Computed properties of GaB3N2As2 (Amm2)

This crystal was derived from AlB3N2P2 (Amm2; itself made from BN by substitution) by replacing Al by Ga, then replacing P by As.

How was it computed?
We optimised the atoms and lattice with plane-wave PBEsol in VASP, keeping the symmetry. For comparison we relaxed it with the machine-learned potential PET-OMat-S.

Computing times, on virtual CPUs of a shared server
Method | k-points | One run
PBEsol (VASP) | 13×8×8 | 2.5 min on 2 CPUs
PET-OMat-S | n/a | under 1 s on 1 CPU
One run is the wall time to compute the 8-atom cell from scratch, at fixed geometry with those k-points, plus any analysis of its bands, orbitals and charges, which differs between methods.

A machine-learned potential finds that this structure, once disturbed, distorts and gains at least 323 meV per atom.

What does the calculation predict?
Property | Method and value
Formation energy (eV/atom) | PBEsol gives 0.185, PET-OMat-S gives 0.236
Volume per atom (Å³) | PBEsol gives 11.24, PET-OMat-S gives 11.81

It has no band gap in PBEsol. The tight-binding model GFN1-xTB has no result, as it relaxes the parent to another structure.

What is known of its stability?
At 0 K, PET-OMat-S finds it unstable, with imaginary vibration at the zone centre (down to 335i cm⁻¹). In PBEsol it is unstable against its elements.

Where are the atoms?
The crystal is orthorhombic (Amm2). Its primitive cell in fractional coordinates:
a, b, c = 3.165, 5.521, 5.521 Å; α, β, γ = 68.78°, 90°, 90°
B 0 0.538 0.0082
B 0 0.0082 0.538
B 0.5 0.4771 0.4771
N 0 0.8531 0.8531
N 0 0.3807 0.3807
Ga 0.5 0.9695 0.9695
As 0.5 0.402 0.8713
As 0.5 0.8713 0.402

Ga has 2 As at 2.25 and 2 N at 1.91 Å; B has 2 As at 2.01 to 2.06 and 2 N at 1.64 to 1.92 Å.